Computed properties of TaNb2Ge4Si2 (C222)

This crystal was modelled from Ta3Ge4Si2 (C222; itself made from TaGe2 by substitution) by replacing 66.7% of the Ta by Nb in an ordered pattern.

How was it computed?
We optimised the atoms and lattice with plane-wave r2SCAN in VASP, keeping the symmetry. For comparison we relaxed it with PBEsol (GPAW) and the machine-learned potential PET-OMat-S.

Computing times, on virtual CPUs of a shared server
Method | k-points | One run
r2SCAN (VASP) | 8×8×5 | not given
r2SCAN (GPAW) | 8×8×5 | 1.8 min on 8 CPUs
PBEsol (GPAW) | 8×8×5 | 2.3 min on 2 CPUs
PET-OMat-S | n/a | under 1 s on 1 CPU
One run is the wall time to compute the 9-atom cell from scratch, at fixed geometry with those k-points, plus any analysis of its bands, orbitals and charges, which differs between methods.

The density of states is a broadened average over interpolated bands, and can be 20% or more from the value at the Fermi level itself.

Where are the atoms?
{"space_group": "C222 (No. 21)", "abc_angstrom": [4.914, 8.506, 6.7], "angles": [90, 90, 90], "sites": [["Si", "4h", 0, 0.1588, 0.5], ["Ge", "8l", 0.2414, 0.0845, 0.1689], ["Ta", "2c", 0, 0.5, 0.5], ["Nb", "4k", 0.25, 0.75, 0.1742]]}

What is known of its stability?
At 0 K, PET-OMat-S finds no imaginary vibration in a supercell of 72 atoms. Its r2SCAN energy of mixing from Ta3Ge4Si2 and Nb3Ge4Si2 in the C222 structure is −5 meV/atom.

What does the calculation predict?
Formation energy (eV/atom): r2SCAN gives −0.350, PBEsol gives −0.480, PET-OMat-S gives −0.362
Volume per atom (Å³): r2SCAN gives 15.56, PBEsol gives 15.35, PET-OMat-S gives 15.89
Bulk modulus (GPa): PET-OMat-S gives 155
Density of states within 0.4 eV of E_F (states/eV per atom): r2SCAN gives 0.31, PBEsol gives 0.33

It has no band gap in r2SCAN, and the states at the Fermi level are mainly Nb d and Ta d.